Tetragonal TaNb3Co2Ni2 from first principles

This crystal was built from TaNi (P4/nmm) by replacing 75% of the Ta by Nb in an ordered pattern, then making a 1 + 1 superlattice of Ni and Co (110) planes ({100} on the underlying tetragonal axes).

Our DFT code relaxed the cell in r2SCAN, with our DFT code's soft PAW datasets, plane waves to 500 eV, Gaussian smearing of 0.1 eV. A copy was also relaxed with the hybrid HSE06 (our DFT code), PBEsol (our DFT code) and the machine-learned potential SevenNet-l3i5.

Computing times, on virtual CPUs of a shared AMD EPYC server
Method | k-points | One run
r2SCAN (our DFT code) | 8×8×8 | 76 s on 1 CPU
r2SCAN (VASP) | 8×8×8 | not given
PBEsol (our DFT code) | 8×8×8 | 52 s on 1 CPU
r2SCAN+rVV10 (our DFT code) | 8×8×8 | 56 s on 1 CPU
HSE06 (our DFT code) | 8×8×8 | 80 s on 8 CPUs
HISS (our DFT code) | 8×8×8 | 69 s on 8 CPUs
SevenNet-l3i5 | n/a | under 1 s on 1 CPU
One run is the wall time to compute the 8-atom cell from scratch, at fixed geometry with those k-points, plus any analysis of its bands, orbitals and charges, which differs between methods.

The properties listed below are for a state with no moment on Co or Ni. HSE06 tends to make a metal's bands too wide and its moments too large, so a GGA is often nearer to measurement. The density of states is a broadened average over interpolated bands, and can be 20% or more from the value at the Fermi level itself.

The crystal is tetragonal (I4mm). Its primitive cell in extended XYZ format, in Å:
8
Lattice="1.5064 -2.7555 -3.1404 1.5064 -2.7555 3.1404 -6.563 -0.0089 0" pbc="T T T"
Co -0.408 -3.802 1.57
Co -0.408 -3.802 -1.57
Ni -3.883 -0.333 0
Ni -2.379 -3.09 0
Nb -4.242 -2.319 -1.57
Nb -4.242 -2.319 1.57
Nb -0.065 -1.825 0
Ta 1.426 -4.589 0

Property | r2SCAN | HSE06 | PBEsol | SevenNet-l3i5
Formation energy (eV/atom) | −0.037 | 0.059 | −0.123 | −0.161
Volume per atom (Å³) | 14.21 | 14.11 | 13.96 | 14.21
Bulk modulus (GPa) | n/a | n/a | n/a | 253
Density of states within 0.4 eV of E_F (states/eV per atom) | 0.83 | 0.39 | 0.89 | n/a

It has no band gap in r2SCAN, and the states at the Fermi level are mainly Co d and Nb d. It has none in HSE06 or HISS either.

At 0 K, SevenNet-l3i5 finds it unstable, with imaginary vibration in a supercell of 64 atoms (down to 40i cm⁻¹).